Relaxed structures: BaPdCuGa

Biaxial strain was applied to BaPdCuGa in the (0001) plane. Positive strain is tensile. The atoms and the rest of the lattice relaxed, so that the only stress is the imposed one.

BaPdCuGa (R3m), relaxed in AM05 (VASP):
{"group": "R3m", "cell": {"a": 4.366, "c": 16.544}, "sites": [["Ba", "3a", 0, 0, 0.0005], ["Cu", "3a", 0, 0, 0.1874], ["Ga", "3a", 0, 0, 0.4951], ["Pd", "3a", 0, 0, 0.8096]]}

BaPdCuGa (R3m), relaxed in TM (VASP):
{"group": "R3m", "cell": {"a": 4.363, "c": 16.55}, "sites": [["Ba", "3a", 0, 0, 0.0003], ["Cu", "3a", 0, 0, 0.8121], ["Ga", "3a", 0, 0, 0.5032], ["Pd", "3a", 0, 0, 0.1919]]}

BaPdCuGa (R3m), relaxed in HSE06 (our DFT code):
{"group": "R3m", "cell": {"a": 4.444, "c": 16.679}, "sites": [["Ba", "3a", 0, 0, 0.0008], ["Cu", "3a", 0, 0, 0.1868], ["Ga", "3a", 0, 0, 0.494], ["Pd", "3a", 0, 0, 0.8109]]}

BaPdCuGa (R3m), relaxed in rev-vdW-DF2 (CP2K):
{"group": "R3m", "cell": {"a": 4.408, "c": 16.864}, "sites": [["Ba", "3a", 0, 0, 0.9997], ["Cu", "3a", 0, 0, 0.1897], ["Ga", "3a", 0, 0, 0.4961], ["Pd", "3a", 0, 0, 0.8069]]}

BaPdCuGa (R3m), -3% biaxial strain in the (0001) plane, relaxed in r2SCAN (our DFT code):
{"group": "R3m", "cell": {"a": 4.258, "c": 17.168}, "sites": [["Ba", "3a", 0, 0, 0.9994], ["Cu", "3a", 0, 0, 0.1896], ["Ga", "3a", 0, 0, 0.4993], ["Pd", "3a", 0, 0, 0.8043]]}

BaPdCuGa (R3m), -3% biaxial strain in the (0001) plane, relaxed in PBEsol (our DFT code):
{"group": "R3m", "cell": {"a": 4.226, "c": 16.876}, "sites": [["Ba", "3a", 0, 0, 0.0008], ["Cu", "3a", 0, 0, 0.8094], ["Ga", "3a", 0, 0, 0.5006], ["Pd", "3a", 0, 0, 0.1967]]}

BaPdCuGa (R3m), -3% biaxial strain in the (0001) plane, relaxed in AM05 (VASP):
{"group": "R3m", "cell": {"a": 4.235, "c": 16.901}, "sites": [["Ba", "3a", 0, 0, 0.0005], ["Cu", "3a", 0, 0, 0.8099], ["Ga", "3a", 0, 0, 0.5012], ["Pd", "3a", 0, 0, 0.1958]]}

BaPdCuGa (R3m), -3% biaxial strain in the (0001) plane, relaxed in r2SCAN+SOC (our DFT code):
{"group": "R3m", "cell": {"a": 4.256, "c": 17.169}, "sites": [["Ba", "3a", 0, 0, 0.9994], ["Cu", "3a", 0, 0, 0.1896], ["Ga", "3a", 0, 0, 0.4992], ["Pd", "3a", 0, 0, 0.8043]]}

BaPdCuGa (R3m), -3% biaxial strain in the (0001) plane, relaxed in TM (VASP):
{"group": "R3m", "cell": {"a": 4.23, "c": 16.923}, "sites": [["Ba", "3a", 0, 0, 0.9986], ["Cu", "3a", 0, 0, 0.1901], ["Ga", "3a", 0, 0, 0.5009], ["Pd", "3a", 0, 0, 0.8029]]}

BaPdCuGa (R3m), -3% biaxial strain in the (0001) plane, relaxed in HSE06 (our DFT code):
{"group": "R3m", "cell": {"a": 4.31, "c": 17.038}, "sites": [["Ba", "3a", 0, 0, 0.9995], ["Cu", "3a", 0, 0, 0.8104], ["Ga", "3a", 0, 0, 0.5041], ["Pd", "3a", 0, 0, 0.1935]]}

BaPdCuGa (R3m), -3% biaxial strain in the (0001) plane, relaxed in rev-vdW-DF2 (CP2K):
{"group": "R3m", "cell": {"a": 4.276, "c": 17.249}, "sites": [["Ba", "3a", 0, 0, 0.9991], ["Cu", "3a", 0, 0, 0.1925], ["Ga", "3a", 0, 0, 0.4988], ["Pd", "3a", 0, 0, 0.8022]]}

BaPdCuGa (R3m), -1.5% biaxial strain in the (0001) plane, relaxed in r2SCAN (our DFT code):
{"group": "R3m", "cell": {"a": 4.323, "c": 16.955}, "sites": [["Ba", "3a", 0, 0, 0.0001], ["Cu", "3a", 0, 0, 0.8119], ["Ga", "3a", 0, 0, 0.5029], ["Pd", "3a", 0, 0, 0.1926]]}

BaPdCuGa (R3m), -1.5% biaxial strain in the (0001) plane, relaxed in PBEsol (our DFT code):
{"group": "R3m", "cell": {"a": 4.292, "c": 16.658}, "sites": [["Ba", "3a", 0, 0, 0.0002], ["Cu", "3a", 0, 0, 0.8109], ["Ga", "3a", 0, 0, 0.5029], ["Pd", "3a", 0, 0, 0.1935]]}

BaPdCuGa (R3m), -1.5% biaxial strain in the (0001) plane, relaxed in AM05 (VASP):
{"group": "R3m", "cell": {"a": 4.301, "c": 16.693}, "sites": [["Ba", "3a", 0, 0, 0], ["Cu", "3a", 0, 0, 0.8114], ["Ga", "3a", 0, 0, 0.5034], ["Pd", "3a", 0, 0, 0.1928]]}

BaPdCuGa (R3m), -1.5% biaxial strain in the (0001) plane, relaxed in r2SCAN+SOC (our DFT code):
{"group": "R3m", "cell": {"a": 4.322, "c": 16.96}, "sites": [["Ba", "3a", 0, 0, 0.0001], ["Cu", "3a", 0, 0, 0.8118], ["Ga", "3a", 0, 0, 0.5028], ["Pd", "3a", 0, 0, 0.1927]]}

BaPdCuGa (R3m), -1.5% biaxial strain in the (0001) plane, relaxed in TM (VASP):
{"group": "R3m", "cell": {"a": 4.295, "c": 16.723}, "sites": [["Ba", "3a", 0, 0, 0.0009], ["Cu", "3a", 0, 0, 0.8108], ["Ga", "3a", 0, 0, 0.5014], ["Pd", "3a", 0, 0, 0.1944]]}

BaPdCuGa (R3m), -1.5% biaxial strain in the (0001) plane, relaxed in HSE06 (our DFT code):
{"group": "R3m", "cell": {"a": 4.377, "c": 16.815}, "sites": [["Ba", "3a", 0, 0, 0.0007], ["Cu", "3a", 0, 0, 0.1881], ["Ga", "3a", 0, 0, 0.4947], ["Pd", "3a", 0, 0, 0.8089]]}

BaPdCuGa (R3m), -1.5% biaxial strain in the (0001) plane, relaxed in rev-vdW-DF2 (CP2K):
{"group": "R3m", "cell": {"a": 4.342, "c": 17.029}, "sites": [["Ba", "3a", 0, 0, 0.0006], ["Cu", "3a", 0, 0, 0.8088], ["Ga", "3a", 0, 0, 0.5029], ["Pd", "3a", 0, 0, 0.1952]]}

BaPdCuGa (R3m), +1.5% biaxial strain in the (0001) plane, relaxed in r2SCAN (our DFT code):
{"group": "R3m", "cell": {"a": 4.455, "c": 16.675}, "sites": [["Ba", "3a", 0, 0, 0.0005], ["Cu", "3a", 0, 0, 0.186], ["Ga", "3a", 0, 0, 0.4945], ["Pd", "3a", 0, 0, 0.8115]]}

BaPdCuGa (R3m), +1.5% biaxial strain in the (0001) plane, relaxed in PBEsol (our DFT code):
{"group": "R3m", "cell": {"a": 4.423, "c": 16.377}, "sites": [["Ba", "3a", 0, 0, 0.9995], ["Cu", "3a", 0, 0, 0.8132], ["Ga", "3a", 0, 0, 0.5056], ["Pd", "3a", 0, 0, 0.1893]]}

BaPdCuGa (R3m), +1.5% biaxial strain in the (0001) plane, relaxed in AM05 (VASP):
{"group": "R3m", "cell": {"a": 4.432, "c": 16.43}, "sites": [["Ba", "3a", 0, 0, 0.0007], ["Cu", "3a", 0, 0, 0.1864], ["Ga", "3a", 0, 0, 0.4941], ["Pd", "3a", 0, 0, 0.8113]]}

BaPdCuGa (R3m), +1.5% biaxial strain in the (0001) plane, relaxed in r2SCAN+SOC (our DFT code):
{"group": "R3m", "cell": {"a": 4.453, "c": 16.675}, "sites": [["Ba", "3a", 0, 0, 0.0006], ["Cu", "3a", 0, 0, 0.1859], ["Ga", "3a", 0, 0, 0.4945], ["Pd", "3a", 0, 0, 0.8115]]}

BaPdCuGa (R3m), +1.5% biaxial strain in the (0001) plane, relaxed in TM (VASP):
{"group": "R3m", "cell": {"a": 4.426, "c": 16.421}, "sites": [["Ba", "3a", 0, 0, 0.0001], ["Cu", "3a", 0, 0, 0.8129], ["Ga", "3a", 0, 0, 0.5041], ["Pd", "3a", 0, 0, 0.1904]]}

BaPdCuGa (R3m), +1.5% biaxial strain in the (0001) plane, relaxed in HSE06 (our DFT code):
{"group": "R3m", "cell": {"a": 4.51, "c": 16.584}, "sites": [["Ba", "3a", 0, 0, 0.0008], ["Cu", "3a", 0, 0, 0.186], ["Ga", "3a", 0, 0, 0.4935], ["Pd", "3a", 0, 0, 0.8121]]}

BaPdCuGa (R3m), +1.5% biaxial strain in the (0001) plane, relaxed in rev-vdW-DF2 (CP2K):
{"group": "R3m", "cell": {"a": 4.475, "c": 16.703}, "sites": [["Ba", "3a", 0, 0, 0.0002], ["Cu", "3a", 0, 0, 0.1896], ["Ga", "3a", 0, 0, 0.4941], ["Pd", "3a", 0, 0, 0.8085]]}

BaPdCuGa (R3m), +3% biaxial strain in the (0001) plane, relaxed in r2SCAN (our DFT code):
{"group": "R3m", "cell": {"a": 4.521, "c": 16.563}, "sites": [["Ba", "3a", 0, 0, 0.0007], ["Cu", "3a", 0, 0, 0.1853], ["Ga", "3a", 0, 0, 0.4936], ["Pd", "3a", 0, 0, 0.8128]]}

BaPdCuGa (R3m), +3% biaxial strain in the (0001) plane, relaxed in PBEsol (our DFT code):
{"group": "R3m", "cell": {"a": 4.488, "c": 16.253}, "sites": [["Ba", "3a", 0, 0, 0.9993], ["Cu", "3a", 0, 0, 0.8138], ["Ga", "3a", 0, 0, 0.5064], ["Pd", "3a", 0, 0, 0.188]]}

BaPdCuGa (R3m), +3% biaxial strain in the (0001) plane, relaxed in AM05 (VASP):
{"group": "R3m", "cell": {"a": 4.497, "c": 16.32}, "sites": [["Ba", "3a", 0, 0, 0.0009], ["Cu", "3a", 0, 0, 0.1859], ["Ga", "3a", 0, 0, 0.4933], ["Pd", "3a", 0, 0, 0.8124]]}

BaPdCuGa (R3m), +3% biaxial strain in the (0001) plane, relaxed in r2SCAN+SOC (our DFT code):
{"group": "R3m", "cell": {"a": 4.519, "c": 16.562}, "sites": [["Ba", "3a", 0, 0, 0.0007], ["Cu", "3a", 0, 0, 0.1853], ["Ga", "3a", 0, 0, 0.4936], ["Pd", "3a", 0, 0, 0.8128]]}

BaPdCuGa (R3m), +3% biaxial strain in the (0001) plane, relaxed in TM (VASP):
{"group": "R3m", "cell": {"a": 4.491, "c": 16.284}, "sites": [["Ba", "3a", 0, 0, 0.0004], ["Cu", "3a", 0, 0, 0.1872], ["Ga", "3a", 0, 0, 0.4942], ["Pd", "3a", 0, 0, 0.8107]]}

BaPdCuGa (R3m), +3% biaxial strain in the (0001) plane, relaxed in HSE06 (our DFT code):
{"group": "R3m", "cell": {"a": 4.577, "c": 16.498}, "sites": [["Ba", "3a", 0, 0, 0.0008], ["Cu", "3a", 0, 0, 0.1856], ["Ga", "3a", 0, 0, 0.4931], ["Pd", "3a", 0, 0, 0.813]]}

BaPdCuGa (R3m), +3% biaxial strain in the (0001) plane, relaxed in rev-vdW-DF2 (CP2K):
{"group": "R3m", "cell": {"a": 4.541, "c": 16.571}, "sites": [["Ba", "3a", 0, 0, 0.9996], ["Cu", "3a", 0, 0, 0.8108], ["Ga", "3a", 0, 0, 0.5064], ["Pd", "3a", 0, 0, 0.1906]]}

BaPdCuGa (R3m), +3% biaxial strain in the (0001) plane, other dimensions held, relaxed in r2SCAN (our DFT code):
{"group": "R3m", "cell": {"a": 4.521, "c": 16.793}, "sites": [["Ba", "3a", 0, 0, 0.0008], ["Cu", "3a", 0, 0, 0.1847], ["Ga", "3a", 0, 0, 0.4936], ["Pd", "3a", 0, 0, 0.8133]]}

BaPdCuGa (R3m), +3% biaxial strain in the (0001) plane, other dimensions held, relaxed in PBEsol (our DFT code):
{"group": "R3m", "cell": {"a": 4.488, "c": 16.5}, "sites": [["Ba", "3a", 0, 0, 0.9992], ["Cu", "3a", 0, 0, 0.8146], ["Ga", "3a", 0, 0, 0.5065], ["Pd", "3a", 0, 0, 0.1872]]}

BaPdCuGa (R3m), +3% biaxial strain in the (0001) plane, other dimensions held, relaxed in AM05 (VASP):
{"group": "R3m", "cell": {"a": 4.497, "c": 16.543}, "sites": [["Ba", "3a", 0, 0, 0.001], ["Cu", "3a", 0, 0, 0.1851], ["Ga", "3a", 0, 0, 0.4933], ["Pd", "3a", 0, 0, 0.8131]]}

BaPdCuGa (R3m), +3% biaxial strain in the (0001) plane, other dimensions held, relaxed in r2SCAN+SOC (our DFT code):
{"group": "R3m", "cell": {"a": 4.519, "c": 16.798}, "sites": [["Ba", "3a", 0, 0, 0.0009], ["Cu", "3a", 0, 0, 0.1846], ["Ga", "3a", 0, 0, 0.4936], ["Pd", "3a", 0, 0, 0.8134]]}

BaPdCuGa (R3m), +3% biaxial strain in the (0001) plane, other dimensions held, relaxed in HSE06 (our DFT code):
{"group": "R3m", "cell": {"a": 4.577, "c": 16.68}, "sites": [["Ba", "3a", 0, 0, 0.0009], ["Cu", "3a", 0, 0, 0.185], ["Ga", "3a", 0, 0, 0.4931], ["Pd", "3a", 0, 0, 0.8135]]}

BaPdCuGa (R3m), +3% biaxial strain in the (0001) plane, other dimensions held, relaxed in rev-vdW-DF2 (CP2K):
{"group": "R3m", "cell": {"a": 4.541, "c": 16.866}, "sites": [["Ba", "3a", 0, 0, 0.9993], ["Cu", "3a", 0, 0, 0.8121], ["Ga", "3a", 0, 0, 0.5067], ["Pd", "3a", 0, 0, 0.1895]]}
